Relaxed structures: NaLaHf2O6

In NaLaHf2O6 at 9 GPa, every Hf atom was replaced by Ti, Zr or Sn. Each began in the structure of NaLaHf2O6, and the atoms and the lattice relaxed at 9 GPa within its symmetry.

NaLaHf2O6 (P4/mmm), at 9 GPa, relaxed in PBE (GPAW):
{"group": "P4/mmm", "cell": {"a": 4.03, "c": 8.214}, "sites": [["Hf", "2h", 0.5, 0.5, 0.2452], ["La", "1b", 0, 0, 0.5], ["Na", "1a", 0, 0, 0], ["O", "1c", 0.5, 0.5, 0], ["O", "1d", 0.5, 0.5, 0.5], ["O", "4i", 0, 0.5, 0.2808]]}

NaLaTi2O6 (P4/mmm), at 9 GPa, relaxed in PBE (GPAW):
{"group": "P4/mmm", "cell": {"a": 3.834, "c": 7.767}, "sites": [["La", "1b", 0, 0, 0.5], ["Na", "1a", 0, 0, 0], ["O", "1c", 0.5, 0.5, 0], ["O", "1d", 0.5, 0.5, 0.5], ["O", "4i", 0, 0.5, 0.2659], ["Ti", "2h", 0.5, 0.5, 0.2399]]}

NaLaZr2O6 (P4/mmm), at 9 GPa, relaxed in PBE (GPAW) (doubtful):
{"group": "P4/mmm", "cell": {"a": 4.025, "c": 8.243}, "sites": [["La", "1b", 0, 0, 0.5], ["Na", "1a", 0, 0, 0], ["O", "1c", 0.5, 0.5, 0], ["O", "1d", 0.5, 0.5, 0.5], ["O", "4i", 0, 0.5, 0.2822], ["Zr", "2h", 0.5, 0.5, 0.2449]]}

NaLaSn2O6 (P4/mmm), at 9 GPa, relaxed in PBE (GPAW) (doubtful):
{"group": "P4/mmm", "cell": {"a": 3.982, "c": 8.096}, "sites": [["La", "1b", 0, 0, 0.5], ["Na", "1a", 0, 0, 0], ["O", "1c", 0.5, 0.5, 0], ["O", "1d", 0.5, 0.5, 0.5], ["O", "4i", 0, 0.5, 0.2789], ["Sn", "2h", 0.5, 0.5, 0.2435]]}
